Relaxed structures: Al5P2Sb3

Films of Al5P2Sb3 with (100) faces were cut to different thicknesses. Each has the bulk's composition, and bare surfaces. Indices refer to the conventional cell of the ordered crystal (I-4m2). The in-plane lattice was held at the bulk's, and all atoms relaxed.

The (100) surface of Al5P2Sb3 (I-4m2), 4.2 Å film, relaxed in r2SCAN:
20
Lattice="4.1665 0 0 0 29.4718 0 0 0 15.0788" pbc="T T F"
Sb 0 1.633 5.667
Sb 0 13.943 5.99
Sb 0 7.387 6.1
P 0 19.117 6.699
Al 2.083 2.655 6.891
Al 2.083 8.62 7.032
P 0 25.463 7.17
Al 0 11.661 7.258
Al 2.083 14.745 7.367
Al 2.083 20.032 7.429
Al 0 0.009 7.712
Al 0 5.296 7.65
Al 2.083 26.397 7.821
P 2.083 10.727 7.909
Al 0 23.356 8.047
Al 0 17.391 8.187
P 2.083 4.382 8.38
Sb 2.083 22.123 8.979
Sb 2.083 28.678 9.089
Sb 2.083 16.369 9.412

The (100) surface of Al5P2Sb3 (I-4m2), 4.2 Å film, relaxed in PBEsol:
20
Lattice="4.1576 0 0 0 29.3488 0 0 0 15.0788" pbc="T T F"
Sb 0 1.962 5.618
Sb 0 7.17 6.124
Sb 0 13.991 6.219
P 0 18.997 6.407
Al 2.079 8.443 7.019
Al 2.079 2.705 7.058
Al 0 11.583 7.259
Al 2.079 19.817 7.294
P 0 25.271 7.258
Al 0 0.12 7.477
Al 2.079 14.794 7.602
Al 0 5.142 7.785
P 2.079 10.597 7.82
Al 2.079 26.257 7.82
Al 0 17.38 8.02
Al 0 23.118 8.06
P 2.079 4.323 8.672
Sb 2.079 28.665 8.86
Sb 2.079 21.844 8.955
Sb 2.079 16.636 9.461

The (100) surface of Al5P2Sb3 (I-4m2), 6.2 Å film, relaxed in r2SCAN:
30
Lattice="4.1665 0 0 0 29.4718 0 0 0 17.1576" pbc="T T F"
Sb 0 1.721 6.147
Sb 0 12.931 6.147
Sb 0 7.343 6.154
P 0 19.151 6.47
P 0 25.111 6.472
Al 2.083 14.319 6.869
Al 2.083 20.239 6.904
Al 2.083 26.196 6.91
Al 2.083 3.064 6.959
Al 2.083 8.681 6.96
Al 0 0.497 8.579
P 2.083 4.777 8.579
Al 0 6.103 8.579
P 2.083 10.397 8.579
Al 0 11.718 8.579
Sb 2.083 16.358 8.579
Al 0 18.03 8.579
Sb 2.083 22.316 8.579
Al 0 23.981 8.579
Sb 2.083 28.285 8.579
Al 2.083 3.064 10.198
Al 2.083 8.681 10.198
Al 2.083 26.196 10.248
Al 2.083 14.319 10.288
Al 2.083 20.239 10.254
P 0 19.151 10.688
P 0 25.111 10.686
Sb 0 1.721 11.011
Sb 0 7.343 11.003
Sb 0 12.931 11.011

The (100) surface of Al5P2Sb3 (I-4m2), 6.2 Å film, relaxed in PBEsol:
30
Lattice="4.1576 0 0 0 29.3488 0 0 0 17.1576" pbc="T T F"
Sb 0 1.71 6.126
Sb 0 7.289 6.14
Sb 0 12.846 6.141
P 0 19.057 6.45
P 0 25.006 6.451
Al 2.079 14.22 6.923
Al 2.079 3.049 6.991
Al 2.079 8.62 6.988
Al 2.079 20.133 6.954
Al 2.079 26.072 6.957
Al 0 0.587 8.579
P 2.079 4.784 8.579
Al 0 6.117 8.579
P 2.079 10.359 8.579
Al 0 11.681 8.579
Sb 2.079 16.298 8.579
Al 0 18.002 8.579
Sb 2.079 22.246 8.579
Al 0 23.939 8.579
Sb 2.079 28.2 8.579
Al 2.079 3.049 10.166
Al 2.079 8.62 10.169
Al 2.079 14.22 10.234
Al 2.079 20.133 10.203
Al 2.079 26.072 10.201
P 0 19.057 10.708
P 0 25.006 10.707
Sb 0 1.71 11.032
Sb 0 7.289 11.017
Sb 0 12.846 11.017

The (100) surface of Al5P2Sb3 (I-4m2), 8.3 Å film, relaxed in r2SCAN:
40
Lattice="4.1665 0 0 0 29.4718 0 0 0 19.2364" pbc="T T F"
P 0 25.171 5.988
Sb 0 2.055 6.179
P 0 18.968 6.152
Sb 0 12.67 6.451
Al 2.083 26.195 6.539
Al 2.083 20.054 6.562
Sb 0 7.412 6.685
Al 2.083 14.083 7.135
Al 2.083 3.147 7.319
Al 2.083 8.645 7.668
Al 0 23.862 7.943
Sb 2.083 22.23 8.021
Sb 2.083 28.191 8.245
Al 0 0.36 8.251
Al 0 17.916 8.257
Sb 2.083 16.298 8.554
Al 0 11.665 8.94
Al 0 5.985 8.953
P 2.083 4.684 9.085
P 2.083 10.39 9.23
P 0 25.126 10.006
P 0 19.42 10.152
Al 2.083 20.721 10.284
Al 2.083 26.401 10.296
Sb 0 1.562 10.682
Al 2.083 3.18 10.98
Sb 0 13.455 10.991
Al 2.083 15.096 10.986
Sb 0 7.494 11.215
Al 2.083 9.126 11.294
Al 0 23.381 11.568
Al 0 17.883 11.917
Al 0 28.819 12.101
Sb 2.083 22.148 12.551
Al 0 5.318 12.674
Al 0 11.459 12.697
Sb 2.083 27.406 12.786
P 2.083 4.232 13.085
Sb 2.083 16.791 13.057
P 2.083 10.435 13.248

The (100) surface of Al5P2Sb3 (I-4m2), 8.3 Å film, relaxed in PBEsol:
40
Lattice="4.1576 0 0 0 29.3488 0 0 0 19.2364" pbc="T T F"
P 0 25.108 5.884
P 0 18.833 6.063
Sb 0 2.137 6.203
Sb 0 12.521 6.516
Al 2.079 19.923 6.522
Al 2.079 26.114 6.512
Sb 0 7.373 6.785
Al 2.079 13.936 7.228
Al 2.079 3.164 7.421
Al 2.079 8.583 7.819
Al 0 23.779 7.823
Sb 2.079 22.147 7.911
Al 0 0.412 8.238
Al 0 17.823 8.187
Sb 2.079 28.117 8.212
Sb 2.079 16.216 8.544
Al 0 11.609 9.03
Al 0 5.98 9.063
P 2.079 4.688 9.2
P 2.079 10.351 9.355
P 0 25.026 9.881
P 0 19.362 10.037
Al 2.079 20.654 10.173
Al 2.079 26.283 10.206
Sb 0 1.542 10.692
Al 2.079 3.149 11.049
Sb 0 13.443 11.025
Al 2.079 15.087 10.999
Sb 0 7.472 11.325
Al 2.079 9.104 11.414
Al 0 23.257 11.417
Al 0 17.838 11.815
Al 0 28.61 12.008
Sb 2.079 22.048 12.451
Al 0 5.249 12.715
Al 0 11.439 12.724
Sb 2.079 27.195 12.721
Sb 2.079 16.811 13.033
P 2.079 4.159 13.173
P 2.079 10.434 13.353
